Relaxed structures: TiTaCo3Cu

One point defect at a time was put into TiTaCo3Cu: Ti vacancy; Ti-on-Ta antisite. The perfect cell has 24 atoms. Its lattice was held, and the atoms relaxed.

A neutral Ti vacancy in TiTaCo3Cu (R3m), 24-atom cell, spin-polarized, relaxed in r2SCAN:
{"group": "R3m", "cell": {"a": 9.522, "c": 11.333}, "sites": [["Co", "9b", 0.0823, 0.1646, 0.7939], ["Co", "9b", 0.1644, 0.0822, 0.4606], ["Co", "18c", 0.0016, 0.2568, 0.1255], ["Cu", "3a", 0, 0, 0.6274], ["Cu", "9b", 0.1706, 0.3412, 0.9593], ["Ta", "3a", 0, 0, 0.2127], ["Ta", "9b", 0.1806, 0.3613, 0.5885], ["Ti", "9b", 0.0042, 0.5021, 0.0008]]}

A neutral Ti vacancy in TiTaCo3Cu (R3m), 24-atom cell, spin-polarized, relaxed in PBEsol:
{"group": "R3m", "cell": {"a": 9.476, "c": 11.309}, "sites": [["Co", "9b", 0.0825, 0.1649, 0.7911], ["Co", "9b", 0.1635, 0.0818, 0.4573], ["Co", "18c", 0.0019, 0.2562, 0.1281], ["Cu", "3a", 0, 0, 0.6249], ["Cu", "9b", 0.167, 0.334, 0.9603], ["Ta", "3a", 0, 0, 0.2189], ["Ta", "9b", 0.1792, 0.3584, 0.5888], ["Ti", "9b", 0.0051, 0.5025, 0.9994]]}

A neutral Ti vacancy in TiTaCo3Cu (R3m), 24-atom cell, spin-polarized, relaxed in r2SCAN+rVV10:
{"group": "R3m", "cell": {"a": 9.495, "c": 11.303}, "sites": [["Co", "9b", 0.0823, 0.1646, 0.7938], ["Co", "9b", 0.1645, 0.0822, 0.4604], ["Co", "18c", 0.0016, 0.2567, 0.1255], ["Cu", "3a", 0, 0, 0.6273], ["Cu", "9b", 0.1704, 0.3408, 0.9593], ["Ta", "3a", 0, 0, 0.2132], ["Ta", "9b", 0.1804, 0.3608, 0.5886], ["Ti", "9b", 0.004, 0.502, 0.0008]]}

A neutral Ti-on-Ta antisite in TiTaCo3Cu (R3m), 24-atom cell, relaxed in r2SCAN:
{"group": "R3m", "cell": {"a": 9.522, "c": 11.333}, "sites": [["Co", "9b", 0.0829, 0.1658, 0.795], ["Co", "9b", 0.1672, 0.0836, 0.4616], ["Co", "18c", 0.0825, 0.4156, 0.7898], ["Cu", "3a", 0, 0, 0.6281], ["Cu", "9b", 0.1694, 0.3389, 0.9584], ["Ta", "9b", 0.1684, 0.3369, 0.5808], ["Ti", "3a", 0, 0, 0.0059], ["Ti", "3a", 0, 0, 0.2543], ["Ti", "9b", 0.1667, 0.3333, 0.3284]]}

A neutral Ti-on-Ta antisite in TiTaCo3Cu (R3m), 24-atom cell, relaxed in PBEsol:
{"group": "R3m", "cell": {"a": 9.476, "c": 11.309}, "sites": [["Co", "9b", 0.083, 0.166, 0.7952], ["Co", "9b", 0.1672, 0.0836, 0.4619], ["Co", "18c", 0.0826, 0.4158, 0.7897], ["Cu", "3a", 0, 0, 0.6284], ["Cu", "9b", 0.1698, 0.3397, 0.9584], ["Ta", "9b", 0.1683, 0.3366, 0.5807], ["Ti", "3a", 0, 0, 0.0054], ["Ti", "3a", 0, 0, 0.2531], ["Ti", "9b", 0.0001, 0.5001, 0.9955]]}

A neutral Ti-on-Ta antisite in TiTaCo3Cu (R3m), 24-atom cell, relaxed in r2SCAN+rVV10:
{"group": "R3m", "cell": {"a": 9.495, "c": 11.303}, "sites": [["Co", "9b", 0.0829, 0.1659, 0.7947], ["Co", "9b", 0.1672, 0.0836, 0.4613], ["Co", "18c", 0.0826, 0.4158, 0.7901], ["Cu", "3a", 0, 0, 0.6279], ["Cu", "9b", 0.1692, 0.3384, 0.9585], ["Ta", "9b", 0.1683, 0.3365, 0.5811], ["Ti", "3a", 0, 0, 0.0054], ["Ti", "3a", 0, 0, 0.2536], ["Ti", "9b", 0.0004, 0.5002, 0.9954]]}
